Crystal record: AgNiHfO4 (Imma)

The starting structure is that of LiCrTiO4 (Imma), with Cr replaced by Ni, Ti replaced by Hf, and Li replaced by Ag.

Method
VASP relaxed the atoms and the lattice in PBE+U, with PBE PAW potentials (O, Ni_pv, Ag, Hf_pv), a 520 eV cutoff, Gaussian smearing of 0.05 eV, U = 6.2 eV on Ni d and 5×5×5 k-points along the computed cell's own vectors. r2SCAN was run once at that geometry, with no U, from the same starting spins. The spins are collinear and spin–orbit coupling is left out, so no moment has an orbital part. An atom's moment is the part within a sphere round it, so the atoms' moments needn't add up to the cell's. In a test, such moments on V to Ni lay typically 0.2 to 0.4 μB from measured ordered moments. In a test, a search of spin orders like the one below ended with antiparallel spins for three in four known antiferromagnets, and with parallel ones for seven in eight ferromagnets.

Computing times, on virtual CPUs of a shared server
Method | k-points | Work | Runs | Total CPU time
PBE+U (VASP) | 5×5×5 | 1 cell of 14 atoms, relaxed | 16 | 8.1 h
r2SCAN (VASP) | 5×5×5 | 1 cell of 14 atoms, fixed geometry | 1 | 40 min
A total includes any relaxation, mostly from another method's geometry, and further runs for band edges, spin states, other properties or references, whose cells and meshes can differ.

In a metal, r2SCAN tends to overstate moments. The PBE+U formation energy is against the pure elements, each relaxed by the same method but with no U on Ni. It includes the fitted corrections of Wang et al. (2021) that the Materials Project uses: −0.687 eV for each O and −2.541 eV for each Ni. In a test on known compounds, such values lay typically 0.05 eV per atom from measured enthalpies, and over 0.18 in one case of ten. It doesn't show whether the crystal is stable against other compounds.

Structure
The crystal is orthorhombic, Imma (No. 74), with a = 6.255 Å, b = 6.520 Å, c = 8.804 Å. These and the sites are of the conventional cell, and the computed one has 14 atoms.

Element | Site | Position | Spin moment in PBE+U (μB) | Spin moment in r2SCAN (μB)
O | 8i | 0.2134, 1/4, 0.0045 | −0.06 | 0.00
O | 8h | 0, 0.0459, 0.2354 | −0.12 | −0.06
Ni | 4c | 1/4, 1/4, 1/4 | 1.69 | 1.34
Ag | 4e | 0, 1/4, 0.6505 | −0.31 | −0.22
Hf | 4a | 0, 0, 0 | 0.02 | 0.01

Results
Net spin moment of the 14-atom cell: PBE+U gives 2.00 μB, r2SCAN gives 2.00 μB
Formation energy: PBE+U gives −2.053 eV/atom
Volume: PBE+U gives 12.82 Å³ per atom

In PBE+U the state given has parallel spins, and no gap or one of under 0.1 eV. Its spins started with sizes of 3 μB on Ni. The crystal was first relaxed from a start with parallel spins, and two other patterns of signs were then tried at that geometry. The first state is the one given. The nearest other had antiparallel spins that cancel, and lay 34 meV per atom of Ni above it. An order that wasn't tried may lie lower. The relaxation kept the symmetry of the atoms and their starting spins. Any distortions of under 0.02 Å were then averaged out.